Relaxed structures: Nb2PtSi2

One point defect at a time was put into Nb2PtSi2: Si vacancy; Nb vacancy; Si-on-Pt antisite. The perfect cell has 30 atoms. Its lattice was held, and the atoms relaxed.

A neutral Si vacancy in Nb2PtSi2 (P4/mbm), 30-atom cell, relaxed in r2SCAN:
{"group": "Amm2", "cell": {"a": 11.227, "b": 8.987, "c": 8.987}, "sites": [["Nb", "2b", 0.5, 0, 0.3309], ["Nb", "2b", 0.5, 0, 0.6704], ["Nb", "4c", 0.1556, 0, 0.6804], ["Nb", "4c", 0.1636, 0, 0.3286], ["Nb", "4e", 0.5, 0.1733, 0.9977], ["Nb", "8f", 0.1639, 0.1686, 0.9972], ["Pt", "4d", 0, 0.2491, 0.2534], ["Pt", "8f", 0.3322, 0.2498, 0.7486], ["Si", "2a", 0, 0, 0.1125], ["Si", "4c", 0.3315, 0, 0.8695], ["Si", "4c", 0.334, 0, 0.13], ["Si", "4d", 0, 0.1315, 0.5028], ["Si", "8f", 0.3287, 0.1294, 0.502]]}

A neutral Si vacancy in Nb2PtSi2 (P4/mbm), 30-atom cell, relaxed in PBEsol:
{"group": "Amm2", "cell": {"a": 11.172, "b": 8.952, "c": 8.952}, "sites": [["Nb", "2b", 0.5, 0, 0.3313], ["Nb", "2b", 0.5, 0, 0.6702], ["Nb", "4c", 0.155, 0, 0.681], ["Nb", "4c", 0.1633, 0, 0.3282], ["Nb", "4e", 0.5, 0.1733, 0.9979], ["Nb", "8f", 0.1638, 0.1687, 0.9969], ["Pt", "4d", 0, 0.2494, 0.2532], ["Pt", "8f", 0.3322, 0.2499, 0.7489], ["Si", "2a", 0, 0, 0.112], ["Si", "4c", 0.3316, 0, 0.8691], ["Si", "4c", 0.3339, 0, 0.1302], ["Si", "4d", 0, 0.1318, 0.5025], ["Si", "8f", 0.3283, 0.1297, 0.5022]]}

A neutral Nb vacancy in Nb2PtSi2 (P4/mbm), 30-atom cell, relaxed in r2SCAN:
{"group": "Amm2", "cell": {"a": 11.227, "b": 8.987, "c": 8.987}, "sites": [["Nb", "2a", 0, 0, 0.3367], ["Nb", "4c", 0.3347, 0, 0.672], ["Nb", "4c", 0.3354, 0, 0.3271], ["Nb", "4d", 0, 0.1695, 0.0013], ["Nb", "8f", 0.3311, 0.1716, 0.998], ["Pt", "4e", 0.5, 0.2496, 0.747], ["Pt", "8f", 0.1691, 0.2472, 0.2525], ["Si", "2b", 0.5, 0, 0.1285], ["Si", "2b", 0.5, 0, 0.8698], ["Si", "4c", 0.1549, 0, 0.8558], ["Si", "4c", 0.1677, 0, 0.1259], ["Si", "4e", 0.5, 0.1303, 0.4981], ["Si", "8f", 0.1626, 0.1281, 0.5092]]}

A neutral Nb vacancy in Nb2PtSi2 (P4/mbm), 30-atom cell, relaxed in PBEsol:
{"group": "Amm2", "cell": {"a": 11.172, "b": 8.952, "c": 8.952}, "sites": [["Nb", "2a", 0, 0, 0.3358], ["Nb", "4c", 0.3345, 0, 0.6721], ["Nb", "4c", 0.3348, 0, 0.3279], ["Nb", "4d", 0, 0.169, 0.0013], ["Nb", "8f", 0.3308, 0.1715, 0.9979], ["Pt", "4e", 0.5, 0.2498, 0.7471], ["Pt", "8f", 0.1691, 0.2464, 0.2529], ["Si", "2b", 0.5, 0, 0.1291], ["Si", "2b", 0.5, 0, 0.8696], ["Si", "4c", 0.1539, 0, 0.8539], ["Si", "4c", 0.1677, 0, 0.1255], ["Si", "4e", 0.5, 0.1308, 0.4984], ["Si", "8f", 0.162, 0.1285, 0.5097]]}

A neutral Si-on-Pt antisite in Nb2PtSi2 (P4/mbm), 30-atom cell, relaxed in r2SCAN:
{"group": "P4/m", "cell": {"a": 6.355, "c": 11.227}, "sites": [["Nb", "4k", 0.1745, 0.6715, 0.5], ["Nb", "8l", 0.1675, 0.6779, 0.1595], ["Pt", "1c", 0.5, 0.5, 0], ["Pt", "2g", 0, 0, 0.3327], ["Pt", "2h", 0.5, 0.5, 0.3297], ["Si", "1a", 0, 0, 0], ["Si", "4j", 0.1309, 0.373, 0], ["Si", "8l", 0.1298, 0.371, 0.3314]]}

A neutral Si-on-Pt antisite in Nb2PtSi2 (P4/mbm), 30-atom cell, relaxed in PBEsol:
{"group": "P4/m", "cell": {"a": 6.33, "c": 11.172}, "sites": [["Nb", "4k", 0.1734, 0.6716, 0.5], ["Nb", "8l", 0.1681, 0.6769, 0.1603], ["Pt", "1c", 0.5, 0.5, 0], ["Pt", "2g", 0, 0, 0.3324], ["Pt", "2h", 0.5, 0.5, 0.3304], ["Si", "1a", 0, 0, 0], ["Si", "4j", 0.1311, 0.3725, 0], ["Si", "8l", 0.1302, 0.3707, 0.3316]]}
